Computed properties of Zr2SSeTe2 (Imm2)

This crystal was built from Sn2SSeTe2 (C2; itself made from SnS2 by substitution) by replacing Sn by Zr.

How was it computed?
We optimised the atoms and lattice with plane-wave PBEsol in our DFT code, keeping the symmetry.

Computing times, on virtual CPUs of a shared AMD EPYC server
Method | k-points | One run
PBEsol (our DFT code) | 7×7×8 | 75 s on 1 CPU
HSE06 (VASP) | 4×4×5 | not given
One run is the wall time to compute the 6-atom cell from scratch, at fixed geometry with those k-points, plus any analysis of its bands, orbitals and charges, which differs between methods.

An atom moved by 0.9 Å as the cell relaxed, so its bonds may not be those that it was built with. The cell's proportions changed by 53% as it relaxed. Spin-orbit coupling is left out of the properties listed below, though the crystal holds Te. The formation energy's elemental references include the S8 molecule.

Where are the atoms?
The crystal is orthorhombic (Imm2). Its primitive cell in POSCAR format:
Zr2SSeTe2
1.0
6.1301 -3.7918 1.5489
6.1301 3.7918 1.5489
-1.8789 0 3.1313
S Se Zr Te
1 1 2 2
Direct
0.9871 0.0129 0
0.5915 0.4085 0.5
0.9847 0.276 0.6304
0.724 0.0153 0.3696
0.4374 0.9747 0.7061
0.0253 0.5626 0.2939

What does the calculation predict?
Property | PBEsol
Band gap (eV) | 0.06
Formation energy (eV/atom) | −0.989
Volume per atom (Å³) | 27.94
Bulk modulus (GPa) | 35
Shear modulus (GPa) | 16
Debye temperature from elasticity (K) | 186
Highest phonon at Γ (cm⁻¹) | 270

r2SCAN in the program VASP has no result, as its relaxation didn't settle in 14 steps. r2SCAN in our DFT code has no result, as its relaxation didn't settle in 14 steps.

What is known of its stability?
At 0 K, PBEsol finds no imaginary vibration at the zone centre.